Relaxed structures: As2Te3

The amount of V in As2Te3 was varied, by putting it in place of one Te atom (site 1 of 3) in cells of 30, 20 and 10 atoms. In each cell the atoms and the lattice relaxed.

V substituting for Te (site 1 of 3) in As2Te3 (C2/m), 5.56% V, spin-polarized, relaxed in rVV10 (our DFT code):
30
Lattice="6.7472 -6.2232 -0.3495 -6.7472 -6.2232 0.3495 1.2825 0 -10.5189" pbc="T T T"
Te 6.79 -6.223 -10.487
Te -0.523 -8.26 -9.997
Te -0.523 -4.186 -9.997
As -3.259 -8.041 -9.357
As -3.259 -4.405 -9.357
As 3.742 -6.223 -9.107
Te 1.387 -6.223 -7.589
Te 1.281 -10.363 -7.533
Te 1.281 -2.083 -7.533
Te 4.827 -8.297 -6.921
Te 4.827 -4.15 -6.921
Te -1.921 -6.223 -6.568
As 2.293 -8.3 -5.854
As 2.293 -4.146 -5.854
As -4.586 -6.223 -5.602
As 5.78 -6.223 -5.019
As -0.942 -8.143 -4.663
As -0.942 -4.303 -4.663
Te 3.32 -6.223 -3.759
Te -3.349 -8.332 -3.371
Te -3.349 -4.114 -3.371
Te 0.029 -6.223 -2.889
Te 0.16 -10.492 -2.68
Te 0.16 -1.955 -2.68
As 4.432 -8.298 -1.657
As 4.432 -4.148 -1.657
As -2.806 -6.223 -1.401
V -5.48 -6.223 -0.53
Te 1.571 -8.226 -0.382
Te 1.571 -4.22 -0.382

V substituting for Te (site 1 of 3) in As2Te3 (C2/m), 5.56% V, spin-polarized, relaxed in r2SCAN+D3(BJ) (VASP):
30
Lattice="6.6518 -6.0604 -0.2788 -6.6518 -6.0604 0.2788 1.1674 0 -10.2606" pbc="T T T"
Te 6.52 -6.06 -10.189
Te -0.65 -8.05 -9.777
Te -0.65 -4.071 -9.777
As -3.316 -7.892 -9.154
As -3.316 -4.229 -9.154
As 3.63 -6.06 -8.814
Te 1.228 -10.09 -7.317
Te 1.319 -6.06 -7.342
Te 1.228 -2.031 -7.317
Te 4.71 -8.074 -6.727
Te 4.71 -4.047 -6.727
Te -1.961 -6.06 -6.451
As 2.242 -8.072 -5.644
As 2.242 -4.048 -5.644
As -4.556 -6.06 -5.474
As 5.672 -6.06 -4.847
As -0.978 -7.931 -4.603
As -0.978 -4.19 -4.603
Te 3.241 -6.06 -3.656
Te -3.331 -8.101 -3.336
Te -3.331 -4.02 -3.336
Te -0.026 -6.06 -2.854
Te 0.095 -10.186 -2.654
Te 0.095 -1.934 -2.654
As 4.359 -8.071 -1.587
As 4.359 -4.05 -1.587
As -2.739 -6.06 -1.444
V -5.393 -6.06 -0.581
Te 1.543 -7.99 -0.33
Te 1.543 -4.131 -0.33

V substituting for Te (site 1 of 3) in As2Te3 (C2/m), 8.33% V, spin-polarized, relaxed in rVV10 (our DFT code):
20
Lattice="6.5639 2.1732 -0.5558 0.073 8.4007 -0.0685 -1.4749 4.1146 10.677" pbc="T T T"
Te 5.275 6.394 -0.241
Te 4.823 2.252 0.019
As 2.06 2.322 0.897
As 2.081 6.059 1.012
Te -0.013 6.276 2.78
Te -0.008 2.12 2.952
Te 3.402 4.204 3.494
Te 3.426 8.383 3.53
As 0.84 8.362 4.447
As 0.966 4.134 4.844
As 4.26 6.305 5.072
As 4.538 10.418 5.634
Te 1.941 6.292 6.626
Te 1.969 10.543 6.646
Te 5.412 12.436 7.465
Te -1.012 6.424 7.98
As 2.855 12.574 8.669
As 2.391 8.418 9.165
V -0.183 8.311 9.891
Te 0.032 12.484 10.201

V substituting for Te (site 1 of 3) in As2Te3 (C2/m), 16.7% V, spin-polarized, relaxed in rVV10 (our DFT code):
10
Lattice="0 -4.0152 0 -6.3019 2.0076 0.7317 1.7269 0 -11.2218" pbc="T T T"
Te 0.388 0 -10.827
As -2.948 0 -9.754
Te -4.59 0 -7.52
Te -1.249 -2.008 -6.782
As -3.929 -2.008 -5.44
As -0.381 0 -5.09
Te -3.008 0 -3.567
Te -5.659 0 -1.855
As -2.696 -2.008 -0.906
V -5.106 -2.008 0.022

V substituting for Te (site 1 of 3) in As2Te3 (C2/m), 16.7% V, spin-polarized, relaxed in r2SCAN+D3(BJ) (VASP) (doubtful):
10
Lattice="0 -4.024 0 -6.1857 2.012 0.467 1.28 0 -10.7364" pbc="T T T"
Te -0.086 0 -10.361
As -3.433 0 -9.681
Te -4.574 0 -7.304
Te -1.448 -2.012 -6.505
As -3.964 -2.012 -5.331
As -0.613 0 -4.839
Te -3.155 0 -3.457
Te -5.851 0 -2.083
As -2.527 -2.012 -1.041
V -5.063 -2.012 -0.279
